Relaxed structures: CdZn5S4Se2

In CdZn5S4Se2, one Se atom in 4 (site 1 of 2) was replaced by P, Br or Bi. All runs used one cell of 24 atoms, in which the atoms and the lattice relaxed.

CdZn5S4Se2 (Pm), relaxed in vdW-DF3-opt2 (Quantum ESPRESSO):
{"group": "Pm", "cell": {"a": 6.813, "b": 3.925, "c": 9.658, "beta": 90.04}, "sites": [["Cd", "1a", 0.6702, 0, 0.341], ["S", "1a", 0.0127, 0, 0.2415], ["S", "1a", 0.6709, 0, 0.6024], ["S", "1b", 0.4876, 0.5, 0.2412], ["S", "1b", 0.8334, 0.5, 0.9224], ["Se", "1a", 0.3309, 0, 0.9148], ["Se", "1b", 0.1622, 0.5, 0.5753], ["Zn", "1a", 0.3385, 0, 0.6624], ["Zn", "1a", 0.9917, 0, 0.0002], ["Zn", "1b", 0.1658, 0.5, 0.3194], ["Zn", "1b", 0.5069, 0.5, 0.0004], ["Zn", "1b", 0.8293, 0.5, 0.6792]]}

P substituting for Se (site 1 of 2) in CdZn5S4Se2 (Pm), 1 in 4, relaxed in r2SCAN (our DFT code):
24
Lattice="0 7.7207 0 -6.8231 -3.8603 0.0242 -0.0343 3.8603 9.6731" pbc="T T T"
S -1.147 1.93 0.777
S -1.147 5.791 0.766
Se -4.576 0 0.859
Se -4.576 3.86 0.859
Zn -1.063 1.93 3.15
Zn -1.181 5.791 3.12
Zn -4.542 -0.115 3.293
Zn -4.542 3.975 3.293
S -2.269 3.854 3.858
S -2.269 7.727 3.858
Se -5.715 1.93 4.12
P -5.752 5.791 4.143
Cd -2.267 3.879 6.38
Cd -2.267 7.702 6.38
Zn -5.718 5.791 6.466
Zn -5.721 1.93 6.606
S -6.765 -0.008 7.366
S -3.527 1.93 7.35
S -6.765 3.868 7.366
S -3.554 5.791 7.369
Zn -0.091 3.865 9.662
Zn -3.384 5.791 9.676
Zn -0.091 7.716 9.662
Zn -3.395 9.651 9.662

P substituting for Se (site 1 of 2) in CdZn5S4Se2 (Pm), 1 in 4, relaxed in PBEsol (our DFT code):
24
Lattice="0 7.6669 0 -6.7828 -3.8335 0.0253 -0.0358 3.8335 9.6084" pbc="T T T"
S -1.141 1.917 0.776
S -1.141 5.75 0.764
Se -4.549 0.001 0.854
Se -4.549 3.833 0.854
Zn -1.061 1.917 3.132
Zn -1.173 5.75 3.104
Zn -4.513 -0.116 3.275
Zn -4.513 3.95 3.275
S -2.255 3.825 3.837
S -2.255 7.675 3.837
Se -5.68 1.917 4.09
P -5.722 5.75 4.117
Cd -2.253 3.852 6.338
Cd -2.253 7.648 6.338
Zn -5.689 5.75 6.427
Zn -5.691 1.917 6.556
S -6.729 -0.009 7.316
S -3.505 1.917 7.295
S -6.729 3.842 7.316
S -3.533 5.75 7.314
Zn -0.095 3.838 9.598
Zn -3.361 5.75 9.607
Zn -0.095 7.662 9.598
Zn -3.373 9.584 9.594

Br substituting for Se (site 1 of 2) in CdZn5S4Se2 (Pm), 1 in 4, relaxed in r2SCAN (our DFT code):
24
Lattice="0 7.895 0 -6.8911 -3.9475 -0.0104 0.0147 3.9475 9.7676" pbc="T T T"
S -1.16 1.974 0.728
S -1.154 5.921 0.743
Se -4.621 -0.002 0.81
Se -4.621 3.95 0.81
Zn -1.357 1.974 3.042
Zn -1.175 5.921 3.092
Zn -4.465 0.155 3.217
Zn -4.465 3.793 3.217
S -2.253 3.956 3.888
S -2.253 7.887 3.888
Se -5.786 1.974 4.148
Br -5.756 5.921 4.146
Cd -2.261 3.928 6.447
Cd -2.261 7.914 6.447
Zn -5.713 1.974 6.658
Zn -5.723 5.921 6.911
S -6.795 0.01 7.404
S -3.524 1.974 7.424
S -6.795 3.938 7.404
S -3.496 5.921 7.409
Zn -3.389 5.921 9.741
Zn -0.051 3.944 9.761
Zn -0.051 7.899 9.761
Zn -3.378 9.869 9.756

Br substituting for Se (site 1 of 2) in CdZn5S4Se2 (Pm), 1 in 4, relaxed in PBEsol (our DFT code):
24
Lattice="0 7.8492 0 -6.8422 -3.9246 -0.0049 0.0069 3.9246 9.6842" pbc="T T T"
S -1.148 1.962 0.724
S -1.143 5.887 0.738
Se -4.586 -0.003 0.802
Se -4.586 3.927 0.802
Zn -1.347 1.962 3.027
Zn -1.171 5.887 3.071
Zn -4.437 0.145 3.2
Zn -4.437 3.78 3.2
S -2.235 3.936 3.869
S -2.235 7.838 3.869
Se -5.75 1.962 4.118
Br -5.722 5.887 4.112
Cd -2.254 3.906 6.4
Cd -2.254 7.867 6.4
Zn -5.683 1.962 6.605
Zn -5.691 5.887 6.823
S -6.757 0.01 7.34
S -6.757 3.915 7.34
S -3.475 5.887 7.343
S -3.502 1.962 7.358
Zn -0.061 3.92 9.678
Zn -3.369 5.887 9.664
Zn -0.061 7.853 9.678
Zn -3.357 9.811 9.676

Br substituting for Se (site 1 of 2) in CdZn5S4Se2 (Pm), 1 in 4, relaxed in vdW-DF3-opt2 (Quantum ESPRESSO):
24
Lattice="0 7.9064 0 -6.8962 -3.9532 -0.0081 0.0115 3.9532 9.7585" pbc="T T T"
Zn -3.392 5.93 -0.003
S -1.156 1.977 0.727
S -1.152 5.93 0.738
Se -4.624 -0.002 0.808
Se -4.624 3.955 0.808
Zn -1.342 1.977 3.05
Zn -1.176 5.93 3.085
Zn -4.473 0.149 3.224
Zn -4.473 3.804 3.224
S -2.251 3.965 3.888
S -2.251 7.894 3.888
Se -5.799 1.977 4.149
Br -5.763 5.93 4.147
Cd -2.27 3.928 6.442
Cd -2.27 7.932 6.442
Zn -5.723 1.977 6.655
Zn -5.732 5.93 6.89
S -6.808 0.012 7.395
S -3.533 1.977 7.42
S -6.808 3.941 7.395
S -3.497 5.93 7.397
Zn -3.39 5.93 9.733
Zn -0.056 3.95 9.752
Zn -0.056 7.91 9.752

Bi substituting for Se (site 1 of 2) in CdZn5S4Se2 (Pm), 1 in 4, spin-polarized, relaxed in r2SCAN (our DFT code):
24
Lattice="0 7.7898 0 -6.8998 -3.8949 0.0196 -0.0278 3.8949 9.854" pbc="T T T"
Zn -0.07 0.015 0.028
Zn -0.07 3.88 0.028
Se -4.61 0.02 0.796
S -1.197 1.947 0.763
Se -4.61 3.874 0.796
S -1.163 5.842 0.792
Zn -1.286 1.947 3.085
Zn -4.491 0.07 3.217
Zn -4.491 3.825 3.217
Zn -1.191 5.842 3.152
S -2.285 3.899 3.937
S -2.285 7.786 3.937
Se -5.792 1.947 4.21
Bi -5.832 5.842 4.283
Cd -2.279 3.889 6.489
Cd -2.279 7.796 6.489
Zn -5.763 1.947 6.764
Zn -5.779 5.842 6.9
S -3.551 1.947 7.489
S -3.526 5.842 7.491
S -6.863 0.031 7.573
S -6.863 3.864 7.573
Zn -3.407 5.842 9.783
Zn -3.419 9.737 9.837

Bi substituting for Se (site 1 of 2) in CdZn5S4Se2 (Pm), 1 in 4, spin-polarized, relaxed in PBEsol (our DFT code):
24
Lattice="0 7.7304 0 -6.8594 -3.8652 0.0228 -0.0324 3.8652 9.7905" pbc="T T T"
Zn -0.073 0.014 0.029
Zn -0.073 3.851 0.029
Se -4.585 0.022 0.79
S -1.193 1.933 0.76
Se -4.585 3.843 0.79
S -1.158 5.798 0.791
Zn -1.288 1.933 3.064
Zn -1.183 5.798 3.137
Zn -4.46 0.07 3.197
Zn -4.46 3.795 3.197
S -2.27 3.87 3.921
S -2.27 7.726 3.921
Se -5.76 1.933 4.188
Bi -5.805 5.798 4.26
Cd -2.267 3.856 6.45
Cd -2.267 7.739 6.45
Zn -5.733 1.933 6.717
Zn -5.751 5.798 6.866
S -3.533 1.933 7.44
S -3.507 5.798 7.432
S -6.83 0.031 7.527
S -6.83 3.834 7.527
Zn -3.388 5.798 9.712
Zn -3.401 9.663 9.773
